Relaxed structures: Ga4TeSe2S

One point defect at a time was put into Ga4TeSe2S: S vacancy (site 1 of 2); Ga interstitial. The perfect cell has 48 atoms. Its lattice was held, and the atoms relaxed.

Ga4TeSe2S (P3m1), relaxed in PBE+D3(BJ) (GPAW):
{"group": "P3m1", "cell": {"a": 3.818, "c": 31.735}, "sites": [["Ga", "1b", "1/3", "2/3", 0.2059], ["Ga", "1b", "1/3", "2/3", 0.2832], ["Ga", "1b", "1/3", "2/3", 0.7167], ["Ga", "1b", "1/3", "2/3", 0.7943], ["Ga", "1c", "2/3", "1/3", 0.0348], ["Ga", "1c", "2/3", "1/3", 0.4656], ["Ga", "1c", "2/3", "1/3", 0.5422], ["Ga", "1c", "2/3", "1/3", 0.9575], ["S", "1c", "2/3", "1/3", 0.6854], ["S", "1c", "2/3", "1/3", 0.8254], ["Se", "1a", 0, 0, 0.0715], ["Se", "1a", 0, 0, 0.9208], ["Se", "1c", "2/3", "1/3", 0.1692], ["Se", "1c", "2/3", "1/3", 0.32], ["Te", "1a", 0, 0, 0.4213], ["Te", "1a", 0, 0, 0.5864]]}

A neutral S vacancy (site 1 of 2) in Ga4TeSe2S (P3m1), 48-atom cell, relaxed in PBE+D3(BJ) (GPAW):
{"group": "P31m", "cell": {"a": 6.614, "c": 31.735}, "sites": [["Ga", "1a", 0, 0, 0.0437], ["Ga", "1a", 0, 0, 0.4569], ["Ga", "1a", 0, 0, 0.5336], ["Ga", "1a", 0, 0, 0.9665], ["Ga", "2b", "1/3", "2/3", 0.0449], ["Ga", "2b", "1/3", "2/3", 0.4572], ["Ga", "2b", "1/3", "2/3", 0.5339], ["Ga", "2b", "1/3", "2/3", 0.9675], ["Ga", "3c", 0, 0.3069, 0.2021], ["Ga", "3c", 0, 0.3255, 0.2807], ["Ga", "3c", 0, 0.3333, 0.7177], ["Ga", "3c", 0, 0.3333, 0.795], ["S", "1a", 0, 0, 0.3149], ["S", "2b", "1/3", "2/3", 0.1749], ["S", "2b", "1/3", "2/3", 0.3105], ["Se", "1a", 0, 0, 0.6808], ["Se", "1a", 0, 0, 0.8317], ["Se", "2b", "1/3", "2/3", 0.6808], ["Se", "2b", "1/3", "2/3", 0.8317], ["Se", "3c", 0, 0.6655, 0.9303], ["Se", "3c", 0, 0.6691, 0.0813], ["Te", "3c", 0, 0.6659, 0.4127], ["Te", "3c", 0, 0.6671, 0.5782]]}

A neutral Ga interstitial in Ga4TeSe2S (P3m1), 48-atom cell, relaxed in PBE+D3(BJ) (GPAW):
{"group": "P31m", "cell": {"a": 6.614, "c": 31.735}, "sites": [["Ga", "1a", 0, 0, 0.2026], ["Ga", "1a", 0, 0, 0.2798], ["Ga", "1a", 0, 0, 0.6288], ["Ga", "1a", 0, 0, 0.7278], ["Ga", "1a", 0, 0, 0.8048], ["Ga", "2b", "1/3", "2/3", 0.2027], ["Ga", "2b", "1/3", "2/3", 0.2799], ["Ga", "2b", "1/3", "2/3", 0.726], ["Ga", "2b", "1/3", "2/3", 0.8034], ["Ga", "3c", 0, 0.6667, 0.0456], ["Ga", "3c", 0, 0.6667, 0.9687], ["Ga", "3c", 0, 0.6687, 0.448], ["Ga", "3c", 0, 0.682, 0.5246], ["S", "3c", 0, 0.6666, 0.172], ["S", "3c", 0, 0.6668, 0.311], ["Se", "3c", 0, 0.3333, 0.0819], ["Se", "3c", 0, 0.3333, 0.932], ["Se", "3c", 0, 0.6658, 0.84], ["Se", "3c", 0, 0.6673, 0.6887], ["Te", "3c", 0, 0.3346, 0.4042], ["Te", "3c", 0, 0.3461, 0.5704]]}
